Triclinic RbV8O16 from first principles

The starting structure is that of KMn8O16 (P-1), with Mn replaced by V, and K replaced by Rb.

VASP relaxed the atoms and the lattice in PBE+U, with PBE PAW potentials (O, V_pv, Rb_sv), a 520 eV cutoff, Gaussian smearing of 0.05 eV, U = 3.25 eV on V d and 4×3×3 k-points along the computed cell's own vectors. r2SCAN was run once at that geometry, with no U, from the same starting spins. The spins are collinear and spin–orbit coupling is left out, so no moment has an orbital part. An atom's moment is the part within a sphere round it, so the atoms' moments needn't add up to the cell's. In a test, such moments on V to Ni lay typically 0.2 to 0.4 μB from measured ordered moments. In a test, a search of spin orders like the one below ended with antiparallel spins for three in four known antiferromagnets, and with parallel ones for seven in eight ferromagnets.

Computing times, on virtual CPUs of a shared Intel Xeon server
Method | k-points | Work | Runs | Total CPU time
PBE+U (VASP) | 4×3×3 | 1 cell of 25 atoms, relaxed | 11 | 17 h
r2SCAN (VASP) | 4×3×3 | 1 cell of 25 atoms, fixed geometry | 1 | 96 min
A total includes any relaxation, mostly from another method's geometry, and further runs for band edges, spin states, other properties or references, whose cells and meshes can differ.

The PBE+U formation energy is against the pure elements, each relaxed by the same method but with no U on V. It includes the fitted corrections of Wang et al. (2021) that the Materials Project uses: −0.687 eV for each O and −1.700 eV for each V. In a test on known compounds, such values lay typically 0.05 eV per atom from measured enthalpies, and over 0.18 in one case of ten. It doesn't show whether the crystal is stable against other compounds.

Net spin moment of the 25-atom cell: PBE+U gives 9.00 μB, r2SCAN gives 9.01 μB
Formation energy: PBE+U gives −2.485 eV/atom
Volume: PBE+U gives 12.28 Å³ per atom

In PBE+U the state given has parallel spins, and a gap at the computed k-points. Its spins started with sizes of 3 μB on V. The crystal was first relaxed from a start with parallel spins, and two other patterns of signs were then tried at that geometry. The first state is the one given. The nearest other had antiparallel spins that don't cancel, with a net moment of 1.00 μB for this cell, and lay 14 meV per atom of V above it. An order that wasn't tried may lie lower. The relaxation kept the symmetry of the atoms and their starting spins. Any distortions of under 0.02 Å were then averaged out.

The crystal is triclinic (P-1). Its 25-atom cell in POSCAR format:
RbV8O16
1.0
6.1157 -0.0093 0.0034
1.5198 7.1071 0.0029
1.5349 0.004 7.0625
O V Rb
16 8 1
Direct
0.6797 0.9477 0.3624
0.1685 0.9554 0.3628
0.8315 0.0446 0.6372
0.3203 0.0523 0.6376
0.6481 0.3651 0.0465
0.1456 0.3641 0.045
0.8544 0.6359 0.955
0.3519 0.6349 0.9535
0.9804 0.3662 0.7018
0.4847 0.3717 0.7003
0.5153 0.6283 0.2997
0.0196 0.6338 0.2982
0.6715 0.699 0.6329
0.1651 0.6987 0.6343
0.8349 0.3013 0.3657
0.3285 0.301 0.3671
0.5747 0.1772 0.5014
0.0786 0.1808 0.4974
0.9214 0.8192 0.5026
0.4253 0.8228 0.4986
0.1726 0.4986 0.8167
0.6692 0.5022 0.8175
0.3308 0.4978 0.1825
0.8274 0.5014 0.1833
0 0 0

Spin moments in μB, in the same order of atoms:
PBE+U: −0.06 −0.05 −0.05 −0.06 −0.04 −0.04 −0.04 −0.04 −0.04 −0.05 −0.05 −0.04 −0.06 −0.05 −0.05 −0.06 1.49 1.08 1.08 1.49 1.08 1.08 1.08 1.08 0.00
r2SCAN: −0.05 −0.06 −0.06 −0.05 −0.05 −0.05 −0.05 −0.05 −0.05 −0.05 −0.05 −0.05 −0.06 −0.06 −0.06 −0.06 1.39 1.11 1.11 1.39 1.10 1.10 1.10 1.10 0.00